Relaxed structures from a DFT study of Al on Si's site in Si2CN4 (Aea2)

They can include metastable forms and reference structures, such as a clean host or a free molecule. Learned potentials proposed many of the starting structures, and made any amorphous part.

A periodic cell (AlC12N48Si23, charge -1), relaxed in DD-RSH-CAM:
84
Lattice="10.9346 0 0 5.4673 -6.963 -7.2743 5.4673 6.963 -7.2743" pbc="T T T"
C 10.908 -0.109 -14.283
C 16.39 0.015 -14.35
N 13.849 -1.151 -11.914
N 19.353 -1.177 -11.936
C 13.663 0.028 -11.883
C 19.145 -0.004 -11.93
N 18.929 1.167 -11.881
N 13.481 1.203 -11.802
Si 7.669 -4.134 -9.714
Si 13.151 -4.133 -9.684
Si 10.406 -2.813 -9.693
Si 15.887 -2.84 -9.699
Si 11.465 2.835 -9.695
Si 16.938 2.796 -9.689
Si 8.715 4.148 -9.668
Si 14.219 4.156 -9.673
N 10.739 -1.163 -9.501
N 16.19 -1.184 -9.478
C 10.934 0.013 -9.502
C 16.399 -0.015 -9.497
N 11.126 1.19 -9.463
N 16.606 1.16 -9.475
N 17.11 -3.778 -9.028
N 11.646 -3.741 -8.929
N 8.915 -3.212 -8.933
N 14.38 -3.209 -8.923
N 7.501 3.182 -8.921
N 12.965 3.229 -8.934
N 15.705 3.716 -8.925
N 10.23 3.766 -8.927
Al 5.959 -4.18 -7.256
Si 11.474 -4.13 -7.261
Si 8.742 -2.845 -7.252
Si 14.191 -2.798 -7.253
Si 7.684 2.789 -7.258
Si 13.128 2.828 -7.271
Si 15.9 4.084 -7.256
Si 10.393 4.159 -7.265
N 11.102 -5.771 -7.061
N 8.402 -1.189 -7.071
N 13.701 -1.176 -7.128
C 8.254 -0.01 -7.078
C 13.59 0.008 -7.108
N 13.467 1.195 -7.05
N 10.744 5.799 -7.05
N 5.492 -5.896 -6.999
N 8.115 1.176 -7.044
N 5.408 5.647 -6.969
N 7.574 -3.773 -6.474
N 12.971 -3.77 -6.499
N 10.271 -3.171 -6.502
N 15.648 -3.088 -6.462
N 6.168 3.095 -6.505
N 11.629 3.224 -6.513
N 14.378 3.737 -6.52
N 8.888 3.778 -6.512
Si 14.224 4.141 -4.864
Si 13.138 -4.151 -4.833
Si 7.676 -4.117 -4.835
Si 4.903 -2.79 -4.823
Si 10.413 -2.799 -4.83
Si 6.017 2.801 -4.826
Si 11.472 2.842 -4.843
Si 8.729 4.174 -4.847
N 10.78 -1.162 -4.599
C 10.948 0.019 -4.639
N 11.116 1.199 -4.641
N 5.213 -1.153 -4.489
C 5.457 0.008 -4.541
N 5.702 1.173 -4.538
N 11.631 -3.764 -4.078
N 6.161 -3.728 -4.079
N 8.912 -3.176 -4.064
N 7.513 3.222 -4.077
N 12.995 3.206 -4.119
N 4.784 3.756 -4.087
N 10.234 3.789 -4.107
N 3.415 -3.215 -4.049
N 2.879 -1.185 -2.157
C 2.735 0.001 -2.222
C 8.225 0.01 -2.197
N 2.595 1.183 -2.25
N 7.999 1.178 -2.217
N 8.446 -1.162 -2.139

A periodic cell (AlC12N48Si23, net moment 1 μB), relaxed in DD-RSH-CAM:
84
Lattice="10.9346 0 0 5.4673 -6.963 -7.2743 5.4673 6.963 -7.2743" pbc="T T T"
C 16.388 0.022 -14.351
C 10.927 -0.118 -14.228
N 19.35 -1.177 -11.957
N 13.825 -1.149 -11.945
C 13.658 0.032 -11.889
C 19.146 -0.002 -11.944
N 18.952 1.172 -11.906
N 13.473 1.206 -11.801
Si 7.678 -4.144 -9.715
Si 13.155 -4.132 -9.684
Si 10.409 -2.803 -9.692
Si 15.89 -2.843 -9.707
Si 11.457 2.842 -9.703
Si 16.944 2.78 -9.704
Si 8.709 4.145 -9.671
Si 14.212 4.158 -9.675
N 10.733 -1.153 -9.506
N 16.213 -1.196 -9.471
C 10.932 0.022 -9.504
C 16.406 -0.024 -9.496
N 11.127 1.198 -9.466
N 16.596 1.154 -9.476
N 17.105 -3.802 -9.034
N 11.649 -3.74 -8.936
N 8.915 -3.209 -8.936
N 14.387 -3.21 -8.927
N 7.498 3.169 -8.925
N 12.957 3.234 -8.935
N 15.71 3.71 -8.927
N 10.226 3.778 -8.932
Al 5.998 -4.079 -7.263
Si 11.471 -4.127 -7.267
Si 8.757 -2.838 -7.256
Si 14.18 -2.797 -7.262
Si 7.707 2.788 -7.267
Si 13.109 2.817 -7.278
Si 15.865 3.977 -7.269
Si 10.397 4.169 -7.27
N 11.097 -5.763 -7.062
N 8.397 -1.189 -7.068
N 13.709 -1.175 -7.132
C 8.24 -0.012 -7.07
C 13.592 0.006 -7.112
N 13.467 1.193 -7.055
N 10.744 5.806 -7.05
N 8.082 1.172 -7.029
N 5.646 -5.907 -6.905
N 5.256 5.666 -6.941
N 7.592 -3.778 -6.471
N 12.972 -3.776 -6.508
N 10.278 -3.154 -6.506
N 15.637 -3.111 -6.461
N 6.193 3.152 -6.497
N 11.625 3.221 -6.517
N 14.37 3.733 -6.517
N 8.89 3.785 -6.517
Si 8.731 4.176 -4.85
Si 7.69 -4.109 -4.823
Si 13.141 -4.145 -4.842
Si 4.904 -2.787 -4.818
Si 10.424 -2.794 -4.833
Si 6.019 2.81 -4.811
Si 11.463 2.837 -4.848
Si 14.211 4.138 -4.848
N 10.79 -1.164 -4.583
C 5.452 0.014 -4.568
C 10.95 0.018 -4.634
N 5.688 1.182 -4.583
N 11.109 1.198 -4.64
N 5.214 -1.149 -4.505
N 11.635 -3.772 -4.085
N 6.165 -3.727 -4.089
N 3.413 -3.203 -4.054
N 8.92 -3.164 -4.062
N 7.517 3.22 -4.078
N 12.987 3.197 -4.116
N 4.783 3.77 -4.091
N 10.235 3.797 -4.111
C 2.731 -0.008 -2.216
C 8.238 0.009 -2.188
N 2.599 1.174 -2.244
N 8.003 1.175 -2.21
N 2.85 -1.196 -2.136
N 8.486 -1.158 -2.11

A periodic cell (AlC12N48Si23, charge +1, net moment 2 μB), relaxed in DD-RSH-CAM:
84
Lattice="10.9346 0 0 5.4673 -6.963 -7.2743 5.4673 6.963 -7.2743" pbc="T T T"
C 10.906 -0.129 -14.311
C 16.386 0.02 -14.346
N 19.328 -1.18 -11.954
N 13.847 -1.158 -11.884
C 13.663 0.024 -11.88
C 19.14 -0.001 -11.948
N 18.962 1.175 -11.914
N 13.466 1.196 -11.84
Si 7.753 -4.174 -9.749
Si 13.14 -4.149 -9.691
Si 10.42 -2.789 -9.697
Si 15.817 -2.767 -9.742
Si 11.459 2.841 -9.705
Si 16.958 2.795 -9.701
Si 8.726 4.135 -9.675
Si 14.209 4.152 -9.679
N 10.725 -1.149 -9.491
C 10.924 0.027 -9.501
C 16.466 -0.023 -9.463
N 16.668 1.143 -9.467
N 11.119 1.202 -9.474
N 16.268 -1.204 -9.411
N 17.131 -3.717 -9.017
N 11.645 -3.74 -8.936
N 8.912 -3.213 -8.936
N 14.389 -3.228 -8.926
N 7.502 3.194 -8.917
N 12.956 3.231 -8.938
N 15.705 3.692 -8.929
N 10.232 3.778 -8.93
Si 11.476 -4.134 -7.267
Si 14.18 -2.797 -7.254
Si 7.695 2.791 -7.259
Si 13.095 2.812 -7.283
Si 15.849 3.958 -7.268
Si 10.393 4.173 -7.268
Al 6 -4.101 -7.19
Si 8.777 -2.827 -7.247
N 5.639 -5.921 -7.068
N 11.109 -5.768 -7.06
N 8.424 -1.183 -7.076
N 13.76 -1.171 -7.129
C 8.236 -0.01 -7.075
C 13.594 0.005 -7.116
N 13.423 1.183 -7.068
N 8.047 1.168 -7.037
N 10.725 5.807 -7.043
N 5.231 5.658 -6.949
N 7.601 -3.762 -6.472
N 12.976 -3.775 -6.512
N 10.286 -3.164 -6.503
N 15.637 -3.121 -6.455
N 6.181 3.149 -6.493
N 11.617 3.224 -6.514
N 14.357 3.719 -6.517
N 8.884 3.786 -6.517
Si 11.467 2.825 -4.857
Si 14.21 4.148 -4.858
Si 8.718 4.17 -4.855
Si 7.695 -4.111 -4.82
Si 13.148 -4.145 -4.846
Si 4.906 -2.782 -4.812
Si 10.429 -2.799 -4.832
Si 6.009 2.809 -4.808
N 10.783 -1.162 -4.594
C 5.446 0.019 -4.565
C 10.947 0.017 -4.62
N 11.112 1.2 -4.59
N 5.227 -1.148 -4.531
N 5.659 1.192 -4.547
N 11.644 -3.771 -4.08
N 6.166 -3.731 -4.093
N 3.416 -3.202 -4.054
N 8.927 -3.175 -4.063
N 7.513 3.211 -4.08
N 12.994 3.187 -4.116
N 4.776 3.779 -4.09
N 10.234 3.787 -4.11
N 2.881 -1.186 -2.158
C 2.678 -0.02 -2.199
C 8.243 0.004 -2.183
N 2.445 1.157 -2.18
N 8.013 1.172 -2.192
N 8.496 -1.162 -2.116
